Relaxed structures: Ba2SrScO6

Hydrostatic pressure was applied to Ba2SrScO6. The atoms and the lattice relaxed at each pressure.

Ba2SrScO6 (Fm-3m), unstable to distortion according to a learned potential, relaxed in OFR2 (VASP):
{"group": "Fm-3m", "cell": {"a": 8.722}, "sites": [["Ba", "8c", 0.25, 0.25, 0.25], ["O", "24e", 0, 0, 0.2661], ["Sc", "4b", 0, 0, 0.5], ["Sr", "4a", 0, 0, 0]]}

Ba2SrScO6 (Fm-3m), at 2 GPa, relaxed in r2SCAN (VASP):
{"group": "Fm-3m", "cell": {"a": 8.715}, "sites": [["Ba", "8c", 0.25, 0.25, 0.25], ["O", "24e", 0, 0, 0.2659], ["Sc", "4b", 0, 0, 0.5], ["Sr", "4a", 0, 0, 0]]}

Ba2SrScO6 (Fm-3m), at 2 GPa, relaxed in PBEsol (GPAW):
{"group": "Fm-3m", "cell": {"a": 8.638}, "sites": [["Ba", "8c", 0.25, 0.25, 0.25], ["O", "24e", 0, 0, 0.2656], ["Sc", "4b", 0, 0, 0.5], ["Sr", "4a", 0, 0, 0]]}

Ba2SrScO6 (Fm-3m), at 2 GPa, relaxed in OFR2 (VASP):
{"group": "Fm-3m", "cell": {"a": 8.651}, "sites": [["Ba", "8c", 0.25, 0.25, 0.25], ["O", "24e", 0, 0, 0.2656], ["Sc", "4b", 0, 0, 0.5], ["Sr", "4a", 0, 0, 0]]}

Ba2SrScO6 (Fm-3m), at 4 GPa, relaxed in r2SCAN (VASP):
{"group": "Fm-3m", "cell": {"a": 8.648}, "sites": [["Ba", "8c", 0.25, 0.25, 0.25], ["O", "24e", 0, 0, 0.2654], ["Sc", "4b", 0, 0, 0.5], ["Sr", "4a", 0, 0, 0]]}

Ba2SrScO6 (Fm-3m), at 4 GPa, relaxed in PBEsol (GPAW):
{"group": "Fm-3m", "cell": {"a": 8.573}, "sites": [["Ba", "8c", 0.25, 0.25, 0.25], ["O", "24e", 0, 0, 0.2651], ["Sc", "4b", 0, 0, 0.5], ["Sr", "4a", 0, 0, 0]]}

Ba2SrScO6 (Fm-3m), at 4 GPa, relaxed in OFR2 (VASP):
{"group": "Fm-3m", "cell": {"a": 8.586}, "sites": [["Ba", "8c", 0.25, 0.25, 0.25], ["O", "24e", 0, 0, 0.2652], ["Sc", "4b", 0, 0, 0.5], ["Sr", "4a", 0, 0, 0]]}

Ba2SrScO6 (Fm-3m), at 6 GPa, relaxed in r2SCAN (VASP):
{"group": "Fm-3m", "cell": {"a": 8.586}, "sites": [["Ba", "8c", 0.25, 0.25, 0.25], ["O", "24e", 0, 0, 0.265], ["Sc", "4b", 0, 0, 0.5], ["Sr", "4a", 0, 0, 0]]}

Ba2SrScO6 (Fm-3m), at 6 GPa, relaxed in PBEsol (GPAW):
{"group": "Fm-3m", "cell": {"a": 8.513}, "sites": [["Ba", "8c", 0.25, 0.25, 0.25], ["O", "24e", 0, 0, 0.2647], ["Sc", "4b", 0, 0, 0.5], ["Sr", "4a", 0, 0, 0]]}

Ba2SrScO6 (Fm-3m), at 6 GPa, relaxed in OFR2 (VASP):
{"group": "Fm-3m", "cell": {"a": 8.527}, "sites": [["Ba", "8c", 0.25, 0.25, 0.25], ["O", "24e", 0, 0, 0.2647], ["Sc", "4b", 0, 0, 0.5], ["Sr", "4a", 0, 0, 0]]}

Ba2SrScO6 (Fm-3m), at 8 GPa, relaxed in r2SCAN (VASP):
{"group": "Fm-3m", "cell": {"a": 8.529}, "sites": [["Ba", "8c", 0.25, 0.25, 0.25], ["O", "24e", 0, 0, 0.2645], ["Sc", "4b", 0, 0, 0.5], ["Sr", "4a", 0, 0, 0]]}

Ba2SrScO6 (Fm-3m), at 8 GPa, relaxed in PBEsol (GPAW):
{"group": "Fm-3m", "cell": {"a": 8.457}, "sites": [["Ba", "8c", 0.25, 0.25, 0.25], ["O", "24e", 0, 0, 0.2643], ["Sc", "4b", 0, 0, 0.5], ["Sr", "4a", 0, 0, 0]]}

Ba2SrScO6 (Fm-3m), at 8 GPa, relaxed in OFR2 (VASP):
{"group": "Fm-3m", "cell": {"a": 8.471}, "sites": [["Ba", "8c", 0.25, 0.25, 0.25], ["O", "24e", 0, 0, 0.2644], ["Sc", "4b", 0, 0, 0.5], ["Sr", "4a", 0, 0, 0]]}
